Relaxed structures: BAsO4

Biaxial strain was applied to BAsO4 in the (110) plane. Positive strain is tensile. The atoms and the rest of the lattice relaxed, so that the only stress is the imposed one.

BAsO4 (I-4), -1.5% biaxial strain in the (110) plane, relaxed in PBEsol (VASP):
{"group": "C2", "cell": {"a": 6.301, "b": 6.711, "c": 4.512, "beta": 134.28}, "sites": [["As", "2a", 0, 0.0013, 0], ["B", "2b", 0, 0.7506, 0.5], ["O", "4c", 0.1635, 0.8668, 0.8825], ["O", "4c", 0.2237, 0.6323, 0.5592]]}

BAsO4 (I-4), -0.75% biaxial strain in the (110) plane, relaxed in PBEsol (VASP):
{"group": "C2", "cell": {"a": 6.349, "b": 6.762, "c": 4.517, "beta": 134.64}, "sites": [["As", "2a", 0, 0.0006, 0], ["B", "2b", 0, 0.7503, 0.5], ["O", "4c", 0.162, 0.8668, 0.8826], ["O", "4c", 0.223, 0.6327, 0.5605]]}

BAsO4 (I-4), +0.75% biaxial strain in the (110) plane, relaxed in PBEsol (VASP):
{"group": "C2", "cell": {"a": 6.363, "b": 6.864, "c": 4.528, "beta": 134.64}, "sites": [["As", "2a", 0, 0.9994, 0], ["B", "2b", 0, 0.2497, 0.5], ["O", "4c", 0.1582, 0.1336, 0.8798], ["O", "4c", 0.224, 0.3668, 0.5653]]}

BAsO4 (I-4), +1.5% biaxial strain in the (110) plane, relaxed in PBEsol (VASP):
{"group": "C2", "cell": {"a": 6.332, "b": 6.915, "c": 4.535, "beta": 134.28}, "sites": [["As", "2a", 0, 0.0011, 0], ["B", "2b", 0, 0.2506, 0.5], ["O", "4c", 0.1571, 0.1332, 0.4314], ["O", "4c", 0.221, 0.366, 0.877]]}

BAsO4 (I-4), +1.5% biaxial strain in the (110) plane, other dimensions held, relaxed in PBEsol (VASP):
{"group": "C2", "cell": {"a": 6.397, "b": 6.915, "c": 4.557, "beta": 134.57}, "sites": [["As", "2a", 0, 0.9994, 0], ["B", "2b", 0, 0.2497, 0.5], ["O", "4c", 0.1538, 0.1338, 0.876], ["O", "4c", 0.225, 0.3667, 0.5706]]}
